Magnetic moments of NaLaCo2F8 (I422)

The starting structure is that of NaErCu2F8 (I422), with Cu replaced by Co, and Er replaced by La.

VASP relaxed the atoms and the lattice in PBE+U, with PBE PAW potentials (F, Na_pv, Co, La), a 520 eV cutoff, Gaussian smearing of 0.05 eV, U = 3.32 eV on Co d and 6×6×6 k-points along the computed cell's own vectors. r2SCAN was run once at that geometry, with no U, from the same starting spins. The spins are collinear and spin–orbit coupling is left out, so no moment has an orbital part. An atom's moment is the part within a sphere round it, so the atoms' moments needn't add up to the cell's. In a test, such moments on V to Ni lay typically 0.2 to 0.4 μB from measured ordered moments. In a test, a search of spin orders like the one below ended with antiparallel spins for three in four known antiferromagnets, and with parallel ones for seven in eight ferromagnets.

Computing times, on virtual CPUs of a shared Intel Xeon server
Method | k-points | Work | Runs | Total CPU time
PBE+U (VASP) | 6×6×6 | 1 cell of 12 atoms, relaxed | 5 | 2.6 h
r2SCAN (VASP) | 6×6×6 | 1 cell of 12 atoms, fixed geometry | 1 | 79 min
A total includes any relaxation, mostly from another method's geometry, and further runs for band edges, spin states, other properties or references, whose cells and meshes can differ.

A machine-learned potential finds that the relaxed structure, once disturbed, distorts and gains about 10 meV per atom or more. The PBE+U formation energy is against the pure elements, each relaxed by the same method but with no U on Co. It includes the fitted corrections of Wang et al. (2021) that the Materials Project uses: −0.462 eV for each F and −1.638 eV for each Co. In a test on known compounds, such values lay typically 0.05 eV per atom from measured enthalpies, and over 0.18 in one case of ten. It doesn't show whether the crystal is stable against other compounds.

The crystal is tetragonal, I422 (No. 97), with a = 5.538 Å, c = 10.870 Å. These and the sites are of the conventional cell, and the computed one has 12 atoms.

Element | Site | Position | Spin moment in PBE+U (μB) | Spin moment in r2SCAN (μB)
F | 16k | 0.1845, 0.3093, 0.1269 | 0.04 | 0.05
Na | 2b | 0, 0, 1/2 | 0.00 | 0.00
Co | 4d | 0, 1/2, 1/4 | 2.79 | 2.74
La | 2a | 0, 0, 0 | 0.01 | 0.01

Property | Method and value
Net spin moment of the 12-atom cell | PBE+U gives 6.00 μB, r2SCAN gives 6.00 μB
Formation energy | PBE+U gives −3.133 eV/atom
Volume | PBE+U gives 13.89 Å³ per atom

In PBE+U the state given has parallel spins, and a gap at the computed k-points. Its spins started with sizes of 4 μB on Co. The crystal was first relaxed from a start with parallel spins, and two other patterns of signs were then tried at that geometry. The first state is the one given. The nearest other had antiparallel spins that cancel, and lay within 1 meV per atom of Co of it, above or below. So small a difference leaves the true order open. The relaxation kept the symmetry of the atoms and their starting spins. Any distortions of under 0.02 Å were then averaged out.